Relaxed structures: CdSn4Se5

Films of CdSn4Se5 were cut with (100) or (110) faces. Each has the bulk's composition, and bare surfaces. Indices refer to the conventional cell of the ordered crystal (I4/m). On the cubic axes of the simpler crystal in which Cd and Sn aren't told apart, (100) is of the type {310} and (110) is of the type {210}. The in-plane lattice was held at the bulk's, and all atoms relaxed.

CdSn4Se5 (I4/m), relaxed in HSE06:
{"group": "I4/m", "cell": {"a": 9.423, "c": 5.995}, "sites": [["Cd", "2b", 0, 0, 0.5], ["Se", "2a", 0, 0, 0], ["Se", "8h", 0.0983, 0.7143, 0.5], ["Sn", "8h", 0.1065, 0.7048, 0]]}

The (100) surface of CdSn4Se5 (I4/m), 9.3 Å film, relaxed in HSE06:
20
Lattice="9.4224 0 0 0 5.9945 0 0 0 21.5871" pbc="T T F"
Sn 8.586 3.157 6.498
Se 8.498 0.159 6.709
Sn 1.695 0.159 7.598
Se 1.807 3.157 7.56
Se 4.697 0.159 8.285
Cd 4.431 3.157 8.473
Se 7.119 3.157 8.749
Sn 7.29 0.159 9.145
Se 1.187 0.159 10.407
Sn 0.848 3.157 10.468
Sn 3.863 0.159 11.119
Se 3.524 3.157 11.18
Sn 6.843 3.157 12.442
Se 7.014 0.159 12.838
Cd 0.28 0.159 13.114
Se 0.014 3.157 13.302
Se 2.904 0.159 14.027
Sn 3.017 3.157 13.989
Se 5.636 3.157 14.878
Sn 5.548 0.159 15.09

The (100) surface of CdSn4Se5 (I4/m), 9.3 Å film, relaxed in PBEsol:
20
Lattice="9.307 0 0 0 5.9162 0 0 0 21.5871" pbc="T T F"
Sn 8.554 3.115 6.639
Se 8.475 0.157 6.748
Sn 1.796 0.157 7.623
Se 1.893 3.115 7.58
Se 4.714 0.157 8.374
Cd 4.47 3.115 8.592
Se 7.158 3.115 8.969
Sn 7.341 0.157 9.244
Se 1.121 0.157 10.372
Sn 0.84 3.115 10.424
Sn 3.813 0.157 11.163
Se 3.533 3.115 11.215
Sn 6.619 3.115 12.343
Se 6.803 0.157 12.618
Cd 0.183 0.157 12.995
Se 9.246 3.115 13.214
Se 2.761 0.157 14.007
Sn 2.857 3.115 13.964
Se 5.486 3.115 14.839
Sn 5.406 0.157 14.948

The (100) surface of CdSn4Se5 (I4/m), 9.3 Å film, relaxed in r2SCAN:
20
Lattice="9.4247 0 0 0 5.9943 0 0 0 21.5871" pbc="T T F"
Sn 8.575 3.157 6.475
Se 8.484 0.159 6.719
Sn 1.684 0.159 7.602
Se 1.784 3.157 7.573
Se 4.68 0.159 8.259
Cd 4.417 3.157 8.459
Se 7.104 3.157 8.726
Sn 7.266 0.159 9.148
Se 1.191 0.159 10.413
Sn 0.839 3.157 10.473
Sn 3.874 0.159 11.114
Se 3.522 3.157 11.174
Sn 6.871 3.157 12.439
Se 7.033 0.159 12.861
Cd 0.295 0.159 13.128
Se 0.032 3.157 13.328
Se 2.929 0.159 14.014
Sn 3.028 3.157 13.985
Se 5.653 3.157 14.868
Sn 5.562 0.159 15.112

The (110) surface of CdSn4Se5 (I4/m), 13.2 Å film, relaxed in HSE06:
20
Lattice="7.3058 -0.0022 0 -2.4576 5.4675 0 0 0 24.8393" pbc="T T F"
Sn 3.881 5.205 6.693
Se 5.132 2.482 6.752
Sn 2.765 1.417 7.585
Se 1.556 4.16 7.627
Se 0.036 0.191 9.211
Cd 5.96 2.854 9.227
Se 3.533 1.763 10.206
Sn 2.397 4.538 10.229
Se -0.188 3.376 11.581
Sn 1.105 0.672 11.827
Sn 4.841 2.351 13.013
Se 3.676 5.113 13.258
Se 2.414 1.26 14.633
Sn 1.092 3.952 14.61
Cd -0.014 0.168 15.612
Se 5.91 2.831 15.628
Se 1.932 4.329 17.213
Sn 3.182 1.605 17.255
Se 0.814 0.541 18.087
Sn -0.392 3.284 18.146

The (110) surface of CdSn4Se5 (I4/m), 13.2 Å film, relaxed in PBEsol:
20
Lattice="7.2153 0 0 -2.4255 5.3961 0 0 0 24.8393" pbc="T T F"
Se 4.969 2.406 6.832
Sn 3.665 5.063 6.763
Sn 2.607 1.344 7.755
Se 1.348 4.021 7.807
Se 0.022 0.183 9.193
Cd -1.189 2.881 9.185
Se 3.539 1.763 10.354
Sn 2.358 4.476 10.376
Se -0.136 3.355 11.609
Sn 1.132 0.681 11.812
Sn 4.741 2.304 13.028
Se 3.584 5.027 13.23
Se 2.334 1.222 14.485
Sn 1.09 3.906 14.464
Se 5.851 2.803 15.646
Cd 7.063 0.104 15.655
Se 2.1 4.36 17.032
Sn 3.266 1.641 17.084
Se 0.905 0.579 18.008
Sn -0.217 3.318 18.076

The (110) surface of CdSn4Se5 (I4/m), 13.2 Å film, relaxed in r2SCAN:
20
Lattice="7.3072 -0.0014 0 -2.4575 5.4673 0 0 0 24.8393" pbc="T T F"
Sn 3.801 5.169 6.7
Se 5.081 2.459 6.755
Sn 2.713 1.394 7.625
Se 1.479 4.126 7.699
Se 0.011 0.18 9.189
Cd 6.005 2.874 9.186
Se 3.541 1.766 10.24
Sn 2.376 4.529 10.286
Se -0.187 3.377 11.563
Sn 1.119 0.678 11.796
Sn 4.829 2.345 13.044
Se 3.677 5.114 13.276
Se 2.407 1.256 14.6
Sn 1.115 3.962 14.553
Cd -0.058 0.149 15.653
Se 5.937 2.843 15.651
Se 2.011 4.365 17.14
Sn 3.234 1.629 17.214
Se 0.867 0.564 18.084
Sn -0.311 3.321 18.14
